Computed properties of MgCd2Hg2Se5 (Imm2)

MgCd2Hg2Se5 was derived from MgCd2Hg2S5 (Imm2; itself made from CdS by substitution) by replacing S by Se.

Method
r2SCAN: meta-GGA DFT (our DFT code), gave the structure
HSE06: hybrid DFT (our DFT code), at the r2SCAN geometry

Computing times, on virtual CPUs of a shared AMD EPYC server
Method | k-points | One run
r2SCAN (our DFT code) | 6×6×6 | 2.7 min on 1 CPU
TASK (VASP) | 6×6×6 | not given
r2SCAN+SOC (our DFT code) | 6×6×6 | 3.9 min on 4 CPUs
HSE06 (our DFT code) | 3×3×3 | 59 s on 2 CPUs
DSH (VASP) | 3×3×3 | not given
One run is the wall time to compute the 10-atom cell from scratch, at fixed geometry with those k-points, plus any analysis of its bands, orbitals and charges, which differs between methods. One run of DSH (VASP) leaves out the run for its permittivity.

Spin-orbit coupling is left out of the properties listed below, though the crystal holds Hg. For the thermal conductivity, force constants were fitted to randomly displaced supercells, with k-meshes of their own, for the phonons' Boltzmann equation with three-phonon, four-phonon and isotope scattering. The crystal is perfect, ordered and at its 0 K volume, and conduction and scattering by electrons are left out. With r2SCAN or PBEsol, half of about 90 measured crystals came within a fifth and nine in ten within a factor of 2, not counting the softest and most anharmonic, for which no value is given. Heat that tunnels between modes is added, by Wigner's formula. A random alloy can conduct several times less than an ordered one, and tens of times less if its masses differ widely. A learned potential lacks long-range dipole forces, and is typically 10 to 25% from DFT.

Structure
The crystal is orthorhombic (Imm2). Its primitive cell in extended XYZ format, in Å:
10
Lattice="0 -4.3354 0 -4.3344 0 0 2.1672 -2.1677 -15.2123" pbc="T T T"
Mg -2.167 -2.168 -3.022
Se -2.167 -4.335 -4.42
Se 0 -2.168 -7.556
Se -2.167 -4.335 -10.687
Se 0 -2.168 -13.751
Se 0 -2.168 -1.615
Cd 0 -4.335 -0.074
Cd 0 -4.335 -12.217
Hg 0 -4.335 -5.993
Hg -2.167 -2.168 -9.119

Properties
Property | r2SCAN | HSE06
Band gap (eV) | 0.54 | 1.00
Formation energy (eV/atom) | −0.695 | n/a
Volume per atom (Å³) | 28.59 | n/a
Mean lattice thermal conductivity at 300 K (W/(m K)) | 0.99 | n/a

In r2SCAN the gap is direct; the valence edge is mainly Se p. With a new fit of force constants to other supercells, with denser k-meshes, and a denser mesh of phonons, r2SCAN gives a mean lattice thermal conductivity at 300 K of 0.91 W/(m K). LDA in the program VASP disagrees on the band gap, giving 0.00 eV. Local-orbital LDA in the program CP2K disagrees on the band gap, giving 0.03 eV.

Stability
At 0 K, r2SCAN finds no imaginary vibration at the zone centre.